Computed properties of Sr2Ni2Sn2N (C2/m)

The starting structure is a calculated one from the Alexandria database (agm004545027).

Method
r2SCAN: meta-GGA DFT (our DFT code), gave the structure
HSE06: hybrid DFT (our DFT code), at the r2SCAN geometry
PBEsol: plane-wave DFT (our DFT code), relaxed for itself
SevenNet-l3i5: machine-learned potential, relaxed for itself

Computing times, on virtual CPUs of a shared AMD EPYC server
Method | k-points | One run
r2SCAN (our DFT code) | 10×10×6 | 2.5 min on 1 CPU
r2SCAN (VASP) | 10×10×6 | not given
PBEsol (our DFT code) | 10×10×6 | 92 s on 1 CPU
r2SCAN+rVV10 (our DFT code) | 10×10×6 | 76 s on 1 CPU
HSE06 (our DFT code) | 10×10×6 | 79 s on 12 CPUs
SevenNet-l3i5 | n/a | under 1 s on 1 CPU
PBEsol+DMFT (w2dynamics) | 10×10×10 | not given
One run is the wall time to compute the 7-atom cell from scratch, at fixed geometry with those k-points, plus any analysis of its bands, orbitals and charges, which differs between methods. DMFT's k-points and times are for primitive cells, which can have fewer atoms, and one run covers its bands and all the iterations of its loop.

The properties listed below are for a state with no moment on Ni. HSE06 tends to make a metal's bands too wide and its moments too large, so a GGA is often nearer to measurement. The density of states is a broadened average over interpolated bands, and can be 20% or more from the value at the Fermi level itself.

Structure
The crystal is monoclinic (C2/m). Its primitive cell in POSCAR format:
Sr2Ni2Sn2N
1.0
5.8044 -2.0821 0.0327
5.8044 2.0821 0.0327
-4.2338 0 6.2381
N Ni Sr Sn
1 2 2 2
Direct
0 0 0
0.1668 0.1668 0.2312
0.8332 0.8332 0.7688
0.4398 0.4398 0.173
0.5602 0.5602 0.827
0.1852 0.1852 0.593
0.8148 0.8148 0.407

Properties
Property | r2SCAN | HSE06 | PBEsol | SevenNet-l3i5
Formation energy (eV/atom) | −0.567 | n/a | −0.573 | −0.512
Volume per atom (Å³) | 21.62 | n/a | 20.77 | 21.64
Bulk modulus (GPa) | n/a | n/a | 57 | 53
Density of states at E_F (states/eV per atom) | 0.48 | 0.40 | 0.52 | n/a
Shear modulus (GPa) | n/a | n/a | 27 | 18
Debye temperature from elasticity (K) | n/a | n/a | 254 | 208
Highest phonon at Γ (cm⁻¹) | n/a | n/a | 872 | 678

It has no band gap in r2SCAN. It has none in HSE06 either. Dynamical mean-field theory (PBEsol+DMFT in w2dynamics; U = 8.9 eV and J = 0.93 eV on Ni d; a static U of 6 eV on N p) describes the paramagnet at 600 K. Such results depend on U and J, and some true Mott insulators stay metals. The paramagnet is a Fermi liquid. It has a mass enhancement of 1.2 and no large unscreened d moment.

Stability
At 0 K, PBEsol finds no imaginary vibration at the zone centre.